Relaxed structures from a DFT study of Sc on Al's site in Al2O3 (R-3c)

They can include metastable forms and reference structures, such as a clean host or a free molecule. Learned potentials proposed many of the starting structures, and made any amorphous part.

A periodic cell (Al31O48Sc), relaxed in DD-RSH-CAM:
80
Lattice="-4.7595 -8.2436 0 -9.5189 0 0 -4.7595 -2.7479 -8.6638" pbc="T T T"
Al -14.276 -8.245 -8.42
Al -9.517 -8.204 -8.449
Al -11.861 -4.142 -8.449
Al -7.171 -4.144 -8.449
O -13.387 -9.604 -7.573
O -8.509 -9.486 -7.624
O -11.163 -8.366 -7.577
O -15.897 -8.334 -7.573
O -13.544 -6.794 -7.573
O -8.782 -6.739 -7.589
O -10.96 -5.512 -7.589
O -6.206 -5.488 -7.577
O -13.473 -4.376 -7.624
O -8.807 -4.238 -7.589
O -11.179 -2.633 -7.577
O -6.567 -2.628 -7.624
Sc -4.757 -2.751 -6.838
Al -11.89 -6.875 -6.74
Al -7.136 -6.864 -6.74
Al -9.523 -2.753 -6.74
Al -9.517 -5.497 -6.26
Al -16.621 -9.589 -6.246
Al -11.94 -9.603 -6.246
Al -14.268 -5.543 -6.245
O -14.991 -9.731 -5.405
O -10.3 -9.705 -5.36
O -12.633 -8.123 -5.405
O -7.865 -8.124 -5.41
O -15.205 -6.884 -5.405
O -10.441 -6.87 -5.416
O -12.616 -5.616 -5.409
O -7.865 -5.613 -5.416
O -5.483 -4.073 -5.361
O -10.244 -4.011 -5.417
O -8.068 -2.754 -5.409
O -12.768 -2.716 -5.361
Al -14.276 -8.245 -4.561
Al -9.524 -8.239 -4.566
Al -11.887 -4.12 -4.566
Al -7.139 -4.134 -4.565
Al -11.897 -6.866 -4.089
Al -7.141 -6.873 -4.09
Al -9.512 -2.751 -4.09
Al -4.757 -2.749 -4.087
O -8.795 -6.981 -3.254
O -11.163 -5.377 -3.254
O -8.591 -4.13 -3.254
O -10.982 -8.233 -3.23
O -6.211 -8.246 -3.246
O -13.549 -6.984 -3.246
O -6.414 -5.397 -3.231
O -3.824 -4.117 -3.248
O -11.153 -2.858 -3.23
O -6.407 -2.872 -3.248
O -8.789 -1.258 -3.246
O -4.039 -1.256 -3.248
Al -9.516 -5.497 -2.408
Al -4.747 -5.495 -2.415
Al -7.14 -1.385 -2.415
Al -2.384 -1.368 -2.415
Al -14.276 -8.245 -1.926
Al -9.528 -8.243 -1.935
Al -11.889 -4.115 -1.935
Al -7.134 -4.134 -1.935
O -12.631 -8.36 -1.066
O -7.883 -8.363 -1.112
O -10.246 -6.754 -1.086
O -5.482 -6.766 -1.066
O -12.813 -5.48 -1.112
O -8.065 -5.501 -1.086
O -10.239 -4.24 -1.086
O -5.48 -4.238 -1.087
O -7.854 -2.652 -1.113
O -3.108 -2.633 -1.086
O -10.437 -1.369 -1.065
O -5.683 -1.38 -1.086
Al -7.165 -6.876 -0.25
Al -11.887 -6.845 -0.249
Al -9.498 -2.771 -0.249
Al -4.757 -2.75 -0.24

A periodic cell (Al31O48Sc, charge -1, net moment 1 μB), relaxed in DD-RSH-CAM:
80
Lattice="-4.7595 -8.2436 0 -9.5189 0 0 -4.7595 -2.7479 -8.6638" pbc="T T T"
Al -11.873 -4.145 -8.454
Al -14.278 -8.245 -8.426
Al -9.507 -8.212 -8.449
Al -7.171 -4.131 -8.449
O -13.412 -9.593 -7.578
O -8.455 -9.419 -7.641
O -11.163 -8.359 -7.588
O -15.876 -8.317 -7.58
O -13.543 -6.822 -7.58
O -8.78 -6.728 -7.601
O -10.956 -5.517 -7.602
O -6.213 -5.49 -7.59
O -13.437 -4.458 -7.637
O -8.817 -4.237 -7.6
O -11.177 -2.636 -7.59
O -6.647 -2.615 -7.633
Sc -4.767 -2.759 -6.859
Al -11.896 -6.877 -6.749
Al -7.132 -6.865 -6.749
Al -9.528 -2.745 -6.748
Al -16.645 -9.591 -6.262
Al -11.93 -9.612 -6.256
Al -14.265 -5.521 -6.261
Al -9.519 -5.495 -6.275
O -14.998 -9.729 -5.411
O -12.636 -8.123 -5.41
O -7.865 -8.114 -5.411
O -15.204 -6.881 -5.411
O -10.442 -6.862 -5.424
O -12.613 -5.621 -5.411
O -7.872 -5.613 -5.425
O -10.245 -4.013 -5.425
O -8.079 -2.754 -5.411
O -10.334 -9.664 -5.335
O -5.502 -4.126 -5.331
O -12.73 -2.706 -5.343
Al -14.28 -8.244 -4.564
Al -9.533 -8.236 -4.574
Al -11.889 -4.112 -4.575
Al -7.139 -4.139 -4.573
Al -4.764 -2.748 -4.175
Al -11.902 -6.861 -4.1
Al -7.143 -6.877 -4.101
Al -9.511 -2.748 -4.101
O -6.212 -8.246 -3.252
O -13.553 -6.983 -3.253
O -8.8 -6.975 -3.262
O -11.16 -5.374 -3.264
O -8.596 -4.135 -3.264
O -3.823 -4.111 -3.263
O -6.41 -2.877 -3.262
O -8.792 -1.256 -3.254
O -4.046 -1.253 -3.263
O -10.99 -8.221 -3.227
O -6.424 -5.407 -3.225
O -11.144 -2.856 -3.228
Al -9.519 -5.496 -2.411
Al -4.744 -5.488 -2.427
Al -7.14 -1.391 -2.428
Al -2.394 -1.365 -2.427
Al -14.277 -8.243 -1.898
Al -9.535 -8.243 -1.949
Al -11.889 -4.106 -1.95
Al -7.13 -4.137 -1.949
O -12.623 -8.364 -1.083
O -7.894 -8.359 -1.134
O -10.251 -6.752 -1.095
O -5.483 -6.756 -1.078
O -12.808 -5.47 -1.139
O -8.066 -5.504 -1.095
O -10.238 -4.235 -1.096
O -5.478 -4.236 -1.095
O -7.852 -2.662 -1.139
O -3.112 -2.629 -1.095
O -10.445 -1.371 -1.076
O -5.684 -1.382 -1.096
Al -4.759 -2.749 -0.252
Al -7.168 -6.881 -0.247
Al -11.895 -6.838 -0.25
Al -9.49 -2.769 -0.248

A periodic cell (Al31O48Sc, charge -2), relaxed in DD-RSH-CAM:
80
Lattice="-4.7595 -8.2436 0 -9.5189 0 0 -4.7595 -2.7479 -8.6638" pbc="T T T"
Al -9.514 -8.182 -8.461
Al -11.848 -4.157 -8.461
Al -7.195 -4.149 -8.462
Al -14.279 -8.244 -8.44
O -13.423 -9.585 -7.592
O -8.445 -9.365 -7.576
O -11.165 -8.364 -7.586
O -15.868 -8.312 -7.592
O -13.545 -6.833 -7.591
O -8.773 -6.719 -7.61
O -10.952 -5.53 -7.61
O -6.21 -5.487 -7.587
O -13.406 -4.492 -7.574
O -8.831 -4.236 -7.609
O -11.181 -2.634 -7.588
O -6.701 -2.629 -7.578
Sc -4.759 -2.749 -7.004
Al -11.901 -6.885 -6.743
Al -7.124 -6.864 -6.743
Al -9.53 -2.738 -6.743
Al -9.519 -5.496 -6.292
Al -16.632 -9.578 -6.23
Al -11.946 -9.615 -6.231
Al -14.256 -5.539 -6.229
O -14.997 -9.738 -5.422
O -10.309 -9.69 -5.38
O -12.626 -8.122 -5.422
O -7.886 -8.096 -5.435
O -15.211 -6.875 -5.422
O -10.431 -6.864 -5.441
O -12.585 -5.612 -5.435
O -7.877 -5.604 -5.441
O -5.493 -4.086 -5.381
O -10.247 -4.023 -5.442
O -8.084 -2.782 -5.435
O -12.754 -2.715 -5.381
Al -9.534 -8.241 -4.589
Al -11.888 -4.11 -4.588
Al -7.134 -4.138 -4.588
Al -14.278 -8.243 -4.398
Al -4.759 -2.748 -4.179
Al -11.904 -6.858 -4.115
Al -7.147 -6.88 -4.115
Al -9.506 -2.749 -4.115
O -6.295 -8.25 -3.349
O -10.965 -8.226 -3.265
O -8.805 -6.971 -3.269
O -13.516 -6.909 -3.348
O -11.155 -5.374 -3.27
O -6.432 -5.382 -3.264
O -8.597 -4.139 -3.27
O -3.83 -4.117 -3.278
O -11.159 -2.878 -3.263
O -6.409 -2.867 -3.277
O -8.746 -1.326 -3.348
O -4.038 -1.258 -3.278
Al -4.748 -5.546 -2.475
Al -7.188 -1.359 -2.476
Al -2.341 -1.338 -2.476
Al -9.519 -5.496 -2.421
Al -9.528 -8.26 -1.964
Al -11.908 -4.107 -1.963
Al -7.121 -4.121 -1.964
O -7.881 -8.358 -1.129
O -12.484 -8.348 -1.135
O -10.233 -6.754 -1.101
O -5.567 -6.642 -1.132
O -12.815 -5.485 -1.129
O -8.072 -5.486 -1.1
O -10.25 -4.249 -1.101
O -5.482 -4.211 -1.103
O -7.862 -2.648 -1.129
O -3.133 -2.646 -1.102
O -10.506 -1.501 -1.132
O -5.663 -1.393 -1.103
Al -14.276 -8.245 -0.925
Al -4.759 -2.749 -0.27
Al -7.203 -6.862 -0.227
Al -11.859 -6.819 -0.227
Al -9.494 -2.808 -0.225

A periodic cell (Al31O48Sc, charge -3, net moment 1 μB), relaxed in DD-RSH-CAM:
80
Lattice="-4.7595 -8.2436 0 -9.5189 0 0 -4.7595 -2.7479 -8.6638" pbc="T T T"
Al -9.511 -8.163 -8.454
Al -7.201 -4.162 -8.465
Al -14.267 -8.292 -8.44
Al -12.043 -4.098 -8.296
O -6.621 -2.639 -7.665
O -13.374 -9.617 -7.601
O -8.456 -9.334 -7.614
O -11.152 -8.364 -7.592
O -15.866 -8.319 -7.601
O -13.539 -6.939 -7.583
O -8.804 -6.696 -7.604
O -10.988 -5.493 -7.593
O -6.279 -5.53 -7.595
O -8.833 -4.227 -7.61
O -11.101 -2.586 -7.591
O -13.515 -4.706 -7.401
Sc -4.641 -2.833 -6.994
Al -7.151 -6.884 -6.758
Al -11.911 -6.899 -6.741
Al -9.494 -2.73 -6.742
Al -16.614 -9.596 -6.274
Al -11.877 -9.643 -6.267
Al -9.522 -5.493 -6.29
Al -14.278 -5.59 -6.107
O -7.882 -8.113 -5.454
O -10.414 -6.869 -5.457
O -8.047 -2.79 -5.451
O -14.975 -9.738 -5.42
O -10.264 -9.724 -5.393
O -12.597 -8.156 -5.423
O -15.241 -6.91 -5.419
O -12.556 -5.641 -5.397
O -7.878 -5.606 -5.425
O -10.229 -4.02 -5.423
O -12.705 -2.725 -5.357
O -5.492 -4.109 -5.318
Al -9.52 -8.254 -4.614
Al -11.87 -4.124 -4.563
Al -7.13 -4.14 -4.563
Al -14.269 -8.261 -4.4
Al -4.748 -2.75 -4.169
Al -11.893 -6.874 -4.108
Al -7.144 -6.889 -4.113
Al -9.495 -2.744 -4.112
O -6.292 -8.259 -3.357
O -13.555 -6.862 -3.443
O -10.901 -8.236 -3.338
O -8.787 -6.963 -3.278
O -11.142 -5.379 -3.26
O -8.588 -4.131 -3.263
O -3.819 -4.109 -3.267
O -6.41 -2.859 -3.252
O -8.733 -1.331 -3.342
O -4.02 -1.264 -3.281
O -6.427 -5.397 -3.234
O -11.14 -2.872 -3.239
Al -4.735 -5.563 -2.46
Al -2.337 -1.322 -2.459
Al -9.507 -5.494 -2.414
Al -7.163 -1.306 -2.447
Al -9.528 -8.251 -1.983
Al -11.91 -4.083 -1.948
Al -7.131 -4.092 -1.942
O -12.448 -8.034 -1.505
O -7.893 -8.349 -1.151
O -10.2 -6.737 -1.108
O -5.482 -6.722 -1.07
O -8.044 -5.495 -1.113
O -12.823 -5.427 -1.131
O -10.248 -4.247 -1.099
O -5.506 -4.208 -1.086
O -7.897 -2.62 -1.089
O -3.167 -2.629 -1.103
O -10.528 -1.468 -1.088
O -5.71 -1.346 -1.121
Al -14.09 -8.331 -0.936
Al -7.167 -6.882 -0.254
Al -11.874 -6.825 -0.274
Al -4.824 -2.698 -0.27
Al -9.524 -2.837 -0.158

A periodic cell (Al31O48Sc, charge -4), relaxed in DD-RSH-CAM:
80
Lattice="-4.7595 -8.2436 0 -9.5189 0 0 -4.7595 -2.7479 -8.6638" pbc="T T T"
O -13.796 -3.859 -8.574
Al -7.224 -4.17 -8.496
Al -9.451 -8.253 -8.394
Al -14.223 -8.205 -8.392
Al -11.966 -3.965 -8.327
O -15.699 -10.615 -7.64
O -8.416 -9.503 -7.62
O -8.721 -6.774 -7.553
O -13.501 -6.745 -7.57
O -10.876 -5.684 -7.554
O -6.234 -5.465 -7.599
O -8.807 -4.255 -7.571
O -6.582 -2.685 -7.608
O -13.319 -9.559 -7.532
O -11.106 -8.425 -7.535
O -15.839 -8.227 -7.548
Sc -4.645 -3.011 -6.817
Al -11.876 -6.973 -6.689
Al -7.092 -6.821 -6.723
Al -9.45 -2.72 -6.726
Al -16.607 -9.554 -6.264
Al -9.495 -5.553 -6.27
Al -11.856 -9.674 -6.209
Al -14.253 -5.483 -6.078
Al -12.072 -4.152 -5.872
O -10.255 -4.021 -5.503
O -12.61 -8.218 -5.37
O -7.858 -8.109 -5.407
O -15.195 -6.856 -5.366
O -10.37 -6.928 -5.385
O -7.872 -5.607 -5.385
O -8.099 -2.758 -5.371
O -14.98 -9.715 -5.346
O -10.28 -9.745 -5.322
O -12.51 -5.81 -5.349
O -12.759 -2.601 -5.263
O -5.638 -4.05 -5.185
Al -9.515 -8.295 -4.548
Al -7.227 -4.113 -4.478
Al -14.256 -8.247 -4.405
Al -7.153 -6.883 -4.072
Al -9.658 -2.783 -4.062
Al -4.753 -2.821 -4.055
Al -11.844 -6.827 -3.999
O -6.281 -8.242 -3.298
O -13.531 -6.961 -3.273
O -8.638 -4.144 -3.253
O -10.939 -8.26 -3.227
O -8.783 -6.987 -3.227
O -6.432 -2.872 -3.161
O -11.167 -2.835 -3.161
O -4.071 -1.261 -3.217
O -11.117 -5.476 -3.105
O -6.465 -5.433 -3.146
O -3.965 -4.156 -3.142
O -8.818 -1.277 -3.113
Al -2.415 -1.368 -2.478
Al -4.753 -5.571 -2.376
Al -9.518 -5.505 -2.356
Al -7.115 -1.391 -2.353
Al -11.944 -4.127 -2.131
Al -9.544 -8.241 -1.904
Al -7.105 -4.148 -1.871
Al -14.182 -8.46 -1.482
O -12.386 -8.19 -1.201
O -10.715 -1.446 -1.195
O -7.949 -8.328 -1.078
O -10.16 -6.717 -1.053
O -12.807 -5.475 -1.086
O -10.211 -4.238 -1.067
O -7.836 -2.702 -1.099
O -3.22 -2.678 -1.084
O -5.444 -6.853 -1.009
O -8.018 -5.505 -1.037
O -5.5 -4.32 -1.01
O -5.691 -1.391 -1.028
Al -9.553 -2.768 -0.253
Al -7.146 -6.918 -0.187
Al -11.798 -6.752 -0.24
Al -4.8 -2.794 -0.223

A periodic cell (Al31O48Sc, charge +1, net moment 1 μB), relaxed in DD-RSH-CAM:
80
Lattice="-4.7595 -8.2436 0 -9.5189 0 0 -4.7595 -2.7479 -8.6638" pbc="T T T"
Al -14.182 -8.236 -8.496
Al -7.174 -4.138 -8.451
Al -9.493 -8.189 -8.449
Al -11.858 -4.181 -8.448
O -13.384 -9.59 -7.585
O -8.403 -9.444 -7.63
O -11.143 -8.37 -7.583
O -13.538 -6.796 -7.585
O -8.77 -6.728 -7.577
O -10.958 -5.522 -7.587
O -6.215 -5.466 -7.563
O -13.472 -4.37 -7.627
O -8.812 -4.234 -7.588
O -11.184 -2.611 -7.603
O -6.562 -2.626 -7.624
O -15.797 -8.209 -7.4
Sc -4.75 -2.731 -6.85
Al -9.524 -2.742 -6.756
Al -11.886 -6.886 -6.736
Al -7.191 -6.735 -6.653
Al -14.258 -5.53 -6.255
Al -9.553 -5.478 -6.254
Al -16.649 -9.611 -6.184
Al -11.939 -9.604 -6.247
O -15.005 -9.718 -5.421
O -10.294 -9.703 -5.368
O -12.633 -8.124 -5.411
O -7.875 -8.109 -5.388
O -15.213 -6.881 -5.421
O -10.446 -6.867 -5.41
O -12.618 -5.619 -5.412
O -7.892 -5.591 -5.39
O -5.482 -4.065 -5.371
O -10.261 -3.994 -5.425
O -12.778 -2.722 -5.355
O -8.077 -2.748 -5.418
Al -14.272 -8.245 -4.567
Al -9.538 -8.239 -4.557
Al -11.893 -4.129 -4.561
Al -7.139 -4.116 -4.566
Al -11.899 -6.87 -4.095
Al -9.518 -2.755 -4.097
Al -4.757 -2.755 -4.084
Al -7.155 -6.883 -4.048
O -11.165 -5.381 -3.256
O -8.591 -4.127 -3.256
O -6.406 -2.88 -3.253
O -8.798 -1.265 -3.263
O -6.215 -8.252 -3.242
O -10.989 -8.236 -3.22
O -13.552 -6.99 -3.249
O -8.809 -6.985 -3.236
O -6.41 -5.403 -3.233
O -3.822 -4.127 -3.244
O -11.155 -2.865 -3.231
O -4.044 -1.26 -3.246
Al -9.52 -5.489 -2.44
Al -4.745 -5.501 -2.422
Al -7.149 -1.405 -2.431
Al -2.393 -1.382 -2.413
Al -14.302 -8.268 -1.948
Al -9.524 -8.253 -1.93
Al -11.884 -4.118 -1.934
Al -7.121 -4.138 -1.939
O -12.662 -8.419 -1.096
O -7.88 -8.363 -1.11
O -5.449 -6.777 -1.056
O -10.264 -6.746 -1.056
O -12.771 -5.5 -1.093
O -8.046 -5.518 -1.105
O -10.232 -4.253 -1.074
O -5.46 -4.246 -1.087
O -7.853 -2.672 -1.113
O -3.107 -2.639 -1.086
O -10.444 -1.378 -1.07
O -5.69 -1.383 -1.084
Al -11.935 -6.983 -0.371
Al -7.133 -6.888 -0.254
Al -9.503 -2.765 -0.253
Al -4.748 -2.746 -0.243
